Relaxed structures: InGaAl2N4

In InGaAl2N4, every In atom was replaced by Sc or Y. Each began in the structure of InGaAl2N4, and the atoms and the lattice relaxed within its symmetry.

InGaAl2N4 (Pm), relaxed in r2SCAN (our DFT code):
{"group": "Pm", "cell": {"a": 5.254, "b": 3.218, "c": 5.615, "beta": 90.13}, "sites": [["Al", "1a", 0.0015, 0, 0.0053], ["Al", "1b", 0.0049, 0.5, 0.4942], ["Ga", "1b", 0.5007, 0.5, 0.1669], ["In", "1a", 0.5044, 0, 0.669], ["N", "1a", 0.3628, 0, 0.0208], ["N", "1a", 0.915, 0, 0.6683], ["N", "1b", 0.3579, 0.5, 0.4765], ["N", "1b", 0.88, 0.5, 0.1657]]}

InGaAl2N4 (Pm), relaxed in BLYP (SIESTA):
{"group": "Pm", "cell": {"a": 5.383, "b": 3.288, "c": 5.731, "beta": 90.08}, "sites": [["Al", "1a", 0.0015, 0, 0.0052], ["Al", "1b", 0.005, 0.5, 0.4946], ["Ga", "1b", 0.5006, 0.5, 0.1671], ["In", "1a", 0.505, 0, 0.6685], ["N", "1a", 0.3611, 0, 0.0202], ["N", "1a", 0.9157, 0, 0.6681], ["N", "1b", 0.3563, 0.5, 0.4771], ["N", "1b", 0.8819, 0.5, 0.166]]}

ScGaAl2N4 (Pm), relaxed in r2SCAN (our DFT code):
{"group": "Pm", "cell": {"a": 5.151, "b": 3.22, "c": 5.597, "beta": 90.18}, "sites": [["Al", "1a", 0.0011, 0, 0.0049], ["Al", "1b", 0.0035, 0.5, 0.4956], ["Ga", "1b", 0.501, 0.5, 0.1663], ["N", "1a", 0.3677, 0, 0.0157], ["N", "1a", 0.9089, 0, 0.6681], ["N", "1b", 0.3665, 0.5, 0.4836], ["N", "1b", 0.8847, 0.5, 0.1659], ["Sc", "1a", 0.4938, 0, 0.6666]]}

ScGaAl2N4 (Pm), relaxed in BLYP (SIESTA):
{"group": "Pm", "cell": {"a": 5.282, "b": 3.276, "c": 5.682, "beta": 90.15}, "sites": [["Al", "1a", 0.0015, 0, 0.0043], ["Al", "1b", 0.0044, 0.5, 0.4967], ["Ga", "1b", 0.5012, 0.5, 0.1666], ["N", "1a", 0.3661, 0, 0.0117], ["N", "1a", 0.9054, 0, 0.6679], ["N", "1b", 0.3655, 0.5, 0.4875], ["N", "1b", 0.886, 0.5, 0.1663], ["Sc", "1a", 0.4972, 0, 0.6657]]}

YGaAl2N4 (Pm), relaxed in BLYP (SIESTA):
{"group": "Pm", "cell": {"a": 5.403, "b": 3.35, "c": 5.837, "beta": 90.54}, "sites": [["Al", "1a", 0.0028, 0, 0.0083], ["Al", "1b", 0.009, 0.5, 0.4913], ["Ga", "1b", 0.4968, 0.5, 0.1677], ["N", "1a", 0.3579, 0, 0.027], ["N", "1a", 0.9277, 0, 0.6677], ["N", "1b", 0.3566, 0.5, 0.4719], ["N", "1b", 0.8797, 0.5, 0.1644], ["Y", "1a", 0.4967, 0, 0.6683]]}

YGaAl2N4 (Pm), held on the lattice of InGaAl2N4, relaxed in r2SCAN (our DFT code):
{"group": "Pm", "cell": {"a": 5.254, "b": 3.218, "c": 5.615, "beta": 90.13}, "sites": [["Al", "1a", 0.0024, 0, 0.0084], ["Al", "1b", 0.0086, 0.5, 0.491], ["Ga", "1b", 0.4987, 0.5, 0.1654], ["N", "1a", 0.3566, 0, 0.0314], ["N", "1a", 0.9317, 0, 0.669], ["N", "1b", 0.3547, 0.5, 0.4681], ["N", "1b", 0.876, 0.5, 0.1644], ["Y", "1a", 0.4986, 0, 0.6688]]}

YGaAl2N4 (Pm), held on the lattice of InGaAl2N4, relaxed in BLYP (SIESTA):
{"group": "Pm", "cell": {"a": 5.383, "b": 3.288, "c": 5.73, "beta": 90.08}, "sites": [["Al", "1a", 0.0025, 0, 0.008], ["Al", "1b", 0.0092, 0.5, 0.4922], ["Ga", "1b", 0.4982, 0.5, 0.1661], ["N", "1a", 0.356, 0, 0.027], ["N", "1a", 0.9278, 0, 0.6688], ["N", "1b", 0.3547, 0.5, 0.4716], ["N", "1b", 0.8785, 0.5, 0.1653], ["Y", "1a", 0.5002, 0, 0.6677]]}
